Magnetic moments of Rb4KFe3O6 (I-42d)

The starting structure is that of Rb5Fe3O6 (I-42d), with the Rb on one of its sites replaced by K.

Method
VASP relaxed the atoms and the lattice in PBE+U, with PBE PAW potentials (O, K_sv, Fe_pv, Rb_sv), a 520 eV cutoff, Gaussian smearing of 0.05 eV, U = 5.3 eV on Fe d and 4×4×4 k-points along the computed cell's own vectors. r2SCAN was run once at that geometry, with no U, from the same starting spins. The spins are collinear and spin–orbit coupling is left out, so no moment has an orbital part. An atom's moment is the part within a sphere round it, so the atoms' moments needn't add up to the cell's. In a test, such moments on V to Ni lay typically 0.2 to 0.4 μB from measured ordered moments. In a test, a search of spin orders like the one below ended with antiparallel spins for three in four known antiferromagnets, and with parallel ones for seven in eight ferromagnets.

Computing times, on virtual CPUs of a shared server
Method | k-points | Work | Runs | Total CPU time
PBE+U (VASP) | 4×4×4 | 1 cell of 28 atoms, relaxed | 6 | 12 h
r2SCAN (VASP) | 4×4×4 | 1 cell of 28 atoms, fixed geometry | 1 | 2.9 h
A total includes any relaxation, mostly from another method's geometry, and further runs for band edges, spin states, other properties or references, whose cells and meshes can differ.

The PBE+U formation energy is against the pure elements, each relaxed by the same method but with no U on Fe. It includes the fitted corrections of Wang et al. (2021) that the Materials Project uses: −0.687 eV for each O and −2.256 eV for each Fe. In a test on known compounds, such values lay typically 0.05 eV per atom from measured enthalpies, and over 0.18 in one case of ten. It doesn't show whether the crystal is stable against other compounds.

Structure
The crystal is tetragonal (I-42d). Its 28-atom cell in extended XYZ format, in Å:
28
Lattice="-4.3837 4.3837 7.4584 4.3837 -4.3837 7.4584 4.3837 4.3837 -7.4584" pbc="T T T"
O 2.997 -0.682 2.616
O 2.997 5.066 1.113
O 5.77 0.682 2.616
O 1.386 -0.682 8.572
O 5.066 -1.386 4.842
O 0.682 1.386 6.345
O 3.701 1.386 4.842
O 3.701 2.997 -1.113
O 0.222 6.576 1.865
O -0.222 2.192 1.865
O -2.192 4.606 5.594
O 2.192 4.162 5.594
K 0 0 0
K 0 4.384 3.729
Fe 2.094 6.576 1.865
Fe 2.29 -2.192 9.323
Fe 2.192 2.094 -1.865
Fe 2.192 2.29 5.594
Fe 0 0 7.458
Fe 4.384 0 3.729
Rb 0 0 3.646
Rb 0 4.384 0.083
Rb 0 0 11.271
Rb 0 4.384 7.375
Rb 1.888 2.192 9.323
Rb 2.496 2.192 1.865
Rb 2.192 6.272 -1.865
Rb 2.192 -1.888 5.594

Spin moments in μB, in the same order of atoms:
PBE+U: −0.06 −0.06 −0.06 −0.06 −0.06 −0.06 −0.06 −0.06 0.08 0.08 0.08 0.08 0.00 0.00 3.62 3.62 3.62 3.62 −4.11 −4.11 0.00 0.00 0.00 0.00 0.00 0.00 0.00 0.00
r2SCAN: −0.05 −0.05 −0.05 −0.05 −0.05 −0.05 −0.05 −0.05 0.16 0.16 0.16 0.16 −0.01 −0.01 3.42 3.42 3.42 3.42 −3.84 −3.84 −0.01 −0.01 −0.01 −0.01 0.00 0.00 0.00 0.00

Results
Net spin moment of the 28-atom cell: PBE+U gives 6.00 μB, r2SCAN gives 6.00 μB
Formation energy: PBE+U gives −1.575 eV/atom
Volume: PBE+U gives 20.48 Å³ per atom

In PBE+U the state given has antiparallel spins that don't cancel, and a gap at the computed k-points. Its spins started with sizes of 5 μB on Fe. The crystal was first relaxed from a start with parallel spins, and two other patterns of signs were then tried at that geometry. The lower lay 129 meV per atom of Fe below the first state, so it was relaxed in its turn and is the one given. The first had parallel spins, with a net moment of 26.00 μB for this cell. An order that wasn't tried may lie lower. The relaxation kept the symmetry of the atoms and their starting spins. Any distortions of under 0.02 Å were then averaged out.